Zn2SnGeN4 (I-4)

The starting structure is a calculated one from the Open Quantum Materials Database.

Our DFT code relaxed the cell in r2SCAN, with our DFT code's soft PAW datasets, plane waves to 500 eV, Gaussian smearing of 0.02 eV. A copy was also relaxed with the hybrid HSE06 (our DFT code) and PBEsol (our DFT code).

Computing times, on virtual CPUs of a shared AMD EPYC server
Method | k-points | One run
r2SCAN (our DFT code) | 8×8×8 | 64 s on 1 CPU
r2SCAN (VASP) | 8×8×8 | not given
PBEsol (our DFT code) | 8×8×8 | 65 s on 1 CPU
r2SCAN (our DFT code, second run) | 8×8×8 | 45 s on 1 CPU
B3LYP (our DFT code) | 4×4×4 | 82 s on 1 CPU
HSE06 (our DFT code) | 4×4×4 | 78 s on 1 CPU
RPA@r2SCAN (VASP) | n/a | not given
One run is the wall time to compute the 8-atom cell from scratch, at fixed geometry with those k-points, plus any analysis of its bands, orbitals and charges, which differs between methods. Semilocal runs correct the energies, forces and stresses of B3LYP (our DFT code) and HSE06 (our DFT code) for a coarse k-mesh, and a single run's time leaves them out. The RPA's time for a cell covers about twenty starts of its program, on the primitive cell and several k-meshes, which count as one run.

The HSE06 k-mesh is coarse, which can put its gap about 0.05 eV off.

data_Zn2SnGeN4
_symmetry_space_group_name_H-M 'I-4'
_symmetry_Int_Tables_number 82
_cell_length_a 4.647
_cell_length_b 4.647
_cell_length_c 9.166
_cell_angle_alpha 90
_cell_angle_beta 90
_cell_angle_gamma 90
loop_
_atom_site_label
_atom_site_fract_x
_atom_site_fract_y
_atom_site_fract_z
N1 0.2306 0.2647 0.1327
Zn1 0 0 0
Zn2 0.5 0 0.25
Ge1 0 0.5 0.25
Sn1 0 0 0.5

Zn has 4 N at 2.03 to 2.06 Å; Sn has 4 N at 2.06 Å; Ge has 4 N at 1.87 Å.

Property | Method and value
Band gap (eV) | r2SCAN gives 1.16, HSE06 gives 2.07, PBEsol gives 0.76
Formation energy (eV/atom) | r2SCAN gives −0.196, HSE06 gives −0.099, PBEsol gives −0.167
Volume per atom (Å³) | r2SCAN gives 12.37, HSE06 gives 12.38, PBEsol gives 12.31
Bulk modulus (GPa) | HSE06 gives 168, PBEsol gives 163
Harmonic-mean electron mass (m_e) | r2SCAN gives 0.124, HSE06 gives 0.164, PBEsol gives 0.094
Harmonic-mean hole mass (m_e) | r2SCAN gives 0.31, HSE06 gives 0.38, PBEsol gives 0.25

In r2SCAN the gap is direct; the valence edge is mainly N p. Local-orbital LDA in the program CP2K disagrees on the formation energy, giving −0.413 eV/atom. AK13 in the program VASP disagrees on the harmonic-mean hole mass, giving 0.62 m_e.

At 0 K, r2SCAN finds no imaginary vibration at the zone centre. The RPA's numerical error is about 5 meV per atom in a crystal with a clear gap and 15 in one without, or at times three times that, so it doesn't resolve smaller differences. In RPA@r2SCAN (VASP), at the r2SCAN geometry, this crystal's formation energy from the elements is −0.196 eV/atom.